Relaxed structures: Ge5SiC4

Hydrostatic pressure was applied to Ge5SiC4. The atoms and the lattice relaxed at each pressure.

Ge5SiC4 (Imm2), unstable to distortion according to a learned potential, relaxed in PBEsol (Quantum ESPRESSO):
{"group": "Imm2", "cell": {"a": 3.008, "b": 3.523, "c": 25.782}, "sites": [["C", "2a", 0, 0, 0.0396], ["C", "2a", 0, 0, 0.8538], ["C", "2b", 0, 0.5, 0.3857], ["C", "2b", 0, 0.5, 0.8253], ["Ge", "2a", 0, 0, 0.2792], ["Ge", "2a", 0, 0, 0.4246], ["Ge", "2a", 0, 0, 0.6408], ["Ge", "2b", 0, 0.5, 0.0015], ["Ge", "2b", 0, 0.5, 0.2174], ["Si", "2b", 0, 0.5, 0.5821]]}

Ge5SiC4 (Imm2), at 3 GPa, relaxed in r2SCAN (VASP):
{"group": "Imm2", "cell": {"a": 3.016, "b": 3.558, "c": 25.251}, "sites": [["C", "2a", 0, 0, 0.0402], ["C", "2a", 0, 0, 0.8531], ["C", "2b", 0, 0.5, 0.3866], ["C", "2b", 0, 0.5, 0.8239], ["Ge", "2a", 0, 0, 0.2776], ["Ge", "2a", 0, 0, 0.425], ["Ge", "2a", 0, 0, 0.6413], ["Ge", "2b", 0, 0.5, 0.002], ["Ge", "2b", 0, 0.5, 0.2175], ["Si", "2b", 0, 0.5, 0.5828]]}

Ge5SiC4 (Imm2), at 3 GPa, relaxed in PBEsol (Quantum ESPRESSO):
{"group": "Imm2", "cell": {"a": 2.984, "b": 3.488, "c": 25.653}, "sites": [["C", "2a", 0, 0, 0.3857], ["C", "2a", 0, 0, 0.8255], ["C", "2b", 0, 0.5, 0.0393], ["C", "2b", 0, 0.5, 0.8538], ["Ge", "2a", 0, 0, 0.0013], ["Ge", "2a", 0, 0, 0.2173], ["Ge", "2b", 0, 0.5, 0.2792], ["Ge", "2b", 0, 0.5, 0.4247], ["Ge", "2b", 0, 0.5, 0.641], ["Si", "2a", 0, 0, 0.5822]]}

Ge5SiC4 (Imm2), at 6 GPa, relaxed in r2SCAN (VASP):
{"group": "Imm2", "cell": {"a": 2.994, "b": 3.532, "c": 25.109}, "sites": [["C", "2a", 0, 0, 0.3867], ["C", "2a", 0, 0, 0.8242], ["C", "2b", 0, 0.5, 0.04], ["C", "2b", 0, 0.5, 0.8531], ["Ge", "2a", 0, 0, 0.0019], ["Ge", "2a", 0, 0, 0.2175], ["Ge", "2b", 0, 0.5, 0.2777], ["Ge", "2b", 0, 0.5, 0.4249], ["Ge", "2b", 0, 0.5, 0.6413], ["Si", "2a", 0, 0, 0.5828]]}

Ge5SiC4 (Imm2), at 6 GPa, relaxed in PBEsol (Quantum ESPRESSO):
{"group": "Imm2", "cell": {"a": 2.962, "b": 3.456, "c": 25.551}, "sites": [["C", "2a", 0, 0, 0.3858], ["C", "2a", 0, 0, 0.8257], ["C", "2b", 0, 0.5, 0.0391], ["C", "2b", 0, 0.5, 0.8539], ["Ge", "2a", 0, 0, 0.0011], ["Ge", "2a", 0, 0, 0.2173], ["Ge", "2b", 0, 0.5, 0.2792], ["Ge", "2b", 0, 0.5, 0.4247], ["Ge", "2b", 0, 0.5, 0.641], ["Si", "2a", 0, 0, 0.5822]]}

Ge5SiC4 (Imm2), at 9 GPa, relaxed in r2SCAN (VASP):
{"group": "Imm2", "cell": {"a": 2.895, "b": 2.931, "c": 30.567}, "sites": [["C", "2a", 0, 0, 0.3891], ["C", "2a", 0, 0, 0.8338], ["C", "2b", 0, 0.5, 0.0304], ["C", "2b", 0, 0.5, 0.8611], ["Ge", "2a", 0, 0, 0.2244], ["Ge", "2a", 0, 0, 0.9914], ["Ge", "2b", 0, 0.5, 0.2921], ["Ge", "2b", 0, 0.5, 0.429], ["Ge", "2b", 0, 0.5, 0.6311], ["Si", "2a", 0, 0, 0.5676]]}

Ge5SiC4 (Imm2), at 9 GPa, relaxed in PBEsol (Quantum ESPRESSO):
{"group": "Imm2", "cell": {"a": 2.867, "b": 2.902, "c": 30.464}, "sites": [["C", "2a", 0, 0, 0.388], ["C", "2a", 0, 0, 0.8336], ["C", "2b", 0, 0.5, 0.0311], ["C", "2b", 0, 0.5, 0.8605], ["Ge", "2a", 0, 0, 0.2223], ["Ge", "2a", 0, 0, 0.9918], ["Ge", "2b", 0, 0.5, 0.2911], ["Ge", "2b", 0, 0.5, 0.4285], ["Ge", "2b", 0, 0.5, 0.6343], ["Si", "2a", 0, 0, 0.5689]]}
